Relaxed structures: Li3Bi

One point defect at a time was put into Li3Bi: Li vacancy (11-fold site); Li vacancy (9-fold site); Bi vacancy. The perfect cell has 24 atoms. Its lattice was held, and the atoms relaxed.

Li3Bi (P63/mmc), relaxed in PBEsol (GPAW):
{"group": "P6_3/mmc", "cell": {"a": 4.763, "c": 8.463}, "sites": [["Bi", "2d", "1/3", "2/3", 0.75], ["Li", "2b", 0, 0, 0.25], ["Li", "4f", "1/3", "2/3", 0.0876]]}

Li3Bi (P63/mmc), relaxed in PBEsol+D3(BJ) (VASP):
{"group": "P6_3/mmc", "cell": {"a": 4.652, "c": 8.231}, "sites": [["Bi", "2d", "1/3", "2/3", 0.75], ["Li", "2b", 0, 0, 0.25], ["Li", "4f", "1/3", "2/3", 0.0881]]}

A neutral Li vacancy (11-fold site) in Li3Bi (P63/mmc), 24-atom cell, relaxed in PBEsol (GPAW):
{"group": "P31m", "cell": {"a": 8.25, "c": 8.463}, "sites": [["Bi", "1a", 0, 0, 0.2491], ["Bi", "2b", "1/3", "2/3", 0.2379], ["Bi", "3c", 0, 0.353, 0.7376], ["Li", "1a", 0, 0, 0.6028], ["Li", "2b", "1/3", "2/3", 0.5781], ["Li", "2b", "1/3", "2/3", 0.9031], ["Li", "3c", 0, 0.3197, 0.0725], ["Li", "3c", 0, 0.3306, 0.4059], ["Li", "3c", 0, 0.6661, 0.2624], ["Li", "3c", 0, 0.689, 0.7874]]}

A neutral Li vacancy (11-fold site) in Li3Bi (P63/mmc), 24-atom cell, relaxed in PBEsol+D3(BJ) (VASP):
{"group": "P31m", "cell": {"a": 8.058, "c": 8.231}, "sites": [["Bi", "1a", 0, 0, 0.2257], ["Bi", "2b", "1/3", "2/3", 0.2292], ["Bi", "3c", 0, 0.3582, 0.7298], ["Li", "1a", 0, 0, 0.5945], ["Li", "2b", "1/3", "2/3", 0.5701], ["Li", "2b", "1/3", "2/3", 0.8937], ["Li", "3c", 0, 0.3306, 0.3973], ["Li", "3c", 0, 0.3308, 0.069], ["Li", "3c", 0, 0.6671, 0.2733], ["Li", "3c", 0, 0.7034, 0.8243]]}

A neutral Li vacancy (9-fold site) in Li3Bi (P63/mmc), 24-atom cell, relaxed in PBEsol (GPAW):
{"group": "P-62m", "cell": {"a": 8.25, "c": 8.463}, "sites": [["Bi", "3f", 0, 0.3261, 0], ["Bi", "3g", 0, 0.6672, 0.5], ["Li", "1b", 0, 0, 0.5], ["Li", "2c", "1/3", "2/3", 0], ["Li", "2d", "1/3", "2/3", 0.5], ["Li", "6i", 0, 0.3379, 0.335], ["Li", "6i", 0, 0.678, 0.1613]]}

A neutral Li vacancy (9-fold site) in Li3Bi (P63/mmc), 24-atom cell, relaxed in PBEsol+D3(BJ) (VASP):
{"group": "P-62m", "cell": {"a": 8.058, "c": 8.231}, "sites": [["Bi", "3f", 0, 0.3211, 0], ["Bi", "3g", 0, 0.6669, 0.5], ["Li", "1b", 0, 0, 0.5], ["Li", "2c", "1/3", "2/3", 0], ["Li", "2d", "1/3", "2/3", 0.5], ["Li", "6i", 0, 0.3366, 0.3357], ["Li", "6i", 0, 0.6746, 0.1613]]}

A neutral Bi vacancy in Li3Bi (P63/mmc), 24-atom cell, spin-polarized, relaxed in PBEsol (GPAW):
{"group": "P-62m", "cell": {"a": 8.25, "c": 8.463}, "sites": [["Bi", "2d", "1/3", "2/3", 0.5], ["Bi", "3f", 0, 0.6679, 0], ["Li", "2e", 0, 0, 0.173], ["Li", "3f", 0, 0.3334, 0], ["Li", "3g", 0, 0.2772, 0.5], ["Li", "4h", "1/3", "2/3", 0.1597], ["Li", "6i", 0, 0.6222, 0.3292]]}

A neutral Bi vacancy in Li3Bi (P63/mmc), 24-atom cell, spin-polarized, relaxed in PBEsol+D3(BJ) (VASP):
{"group": "P-62m", "cell": {"a": 8.058, "c": 8.231}, "sites": [["Bi", "2d", "1/3", "2/3", 0.5], ["Bi", "3f", 0, 0.6699, 0], ["Li", "2e", 0, 0, 0.1772], ["Li", "3f", 0, 0.3346, 0], ["Li", "3g", 0, 0.2729, 0.5], ["Li", "4h", "1/3", "2/3", 0.1594], ["Li", "6i", 0, 0.6246, 0.3302]]}
